Crystal record: K2TeBr4 (I4/mmm)

This crystal was built from K2TeI4 (I4/mmm) by replacing I by Br.

How was it computed?
Our DFT code relaxed the cell in r2SCAN, with our DFT code's soft PAW datasets, plane waves to 500 eV, Gaussian smearing of 0.02 eV. That geometry also served for the hybrid HSE06 (our DFT code). A copy was also relaxed with PBEsol (our DFT code).

Computing times, on virtual CPUs of a shared AMD EPYC server
Method | k-points | One run
r2SCAN (our DFT code) | 4×4×4 | 46 s on 1 CPU
PBEsol (our DFT code) | 4×4×4 | 20 s on 1 CPU
rSCAN (GPAW) | 4×4×4 | not given
RS-DDH (VASP) | 2×2×2 | not given
HSE06 (our DFT code) | 3×3×3 | 45 s on 1 CPU
RPA@r2SCAN (VASP) | n/a | not given
One run is the wall time to compute the 7-atom cell from scratch, at fixed geometry with those k-points, plus any analysis of its bands, orbitals and charges, which differs between methods. One run of RS-DDH (VASP) leaves out the run for its permittivity. Semilocal runs correct the energies, forces and stresses of HSE06 (our DFT code) for a coarse k-mesh, and a single run's time leaves them out. The RPA's time for a cell covers about twenty starts of its program, on the primitive cell and several k-meshes, which count as one run.

Spin-orbit coupling is left out of the properties listed below, though the crystal holds Te. The formation energy's elemental references include the Br2 molecule. The HSE06 k-mesh is coarse, which can put its gap about 0.05 eV off.

Where are the atoms?
{"space_group": "I4/mmm (No. 139)", "abc_angstrom": [7.724, 7.724, 8.495], "angles": [90, 90, 90], "sites": [["K", "4d", 0, 0.5, 0.25], ["Te", "2a", 0, 0, 0], ["Br", "8h", 0.2532, 0.2532, 0]]}

Te has 4 Br at 2.77 Å.

What is known of its stability?
At 0 K, r2SCAN finds no imaginary vibration at the zone centre. The RPA's numerical error is about 5 meV per atom in a crystal with a clear gap and 15 in one without, or at times three times that, so it doesn't resolve smaller differences. In RPA@r2SCAN (VASP), at the r2SCAN geometry, this crystal's formation energy from the elements is −1.354 eV/atom.

What does the calculation predict?
Property | r2SCAN | HSE06 | PBEsol
Band gap (eV) | 1.97 | 2.63 | 1.60
Formation energy (eV/atom) | −1.378 | n/a | −1.242
Volume per atom (Å³) | 36.20 | n/a | 35.09
Mean static permittivity | 7.2 | n/a | 7.8
Bulk modulus (GPa) | n/a | n/a | 11
Harmonic-mean electron mass (m_e) | 0.605 | 0.572 | 0.541

In r2SCAN the gap is indirect; the valence edge is mainly Te p and Br p; the conduction edge is mainly Te p and Br p. The hybrid RS-DDH in the program VASP disagrees on the band gap, giving 3.71 eV. LDA in the program VASP disagrees on the volume per atom, giving 31.88 Å³.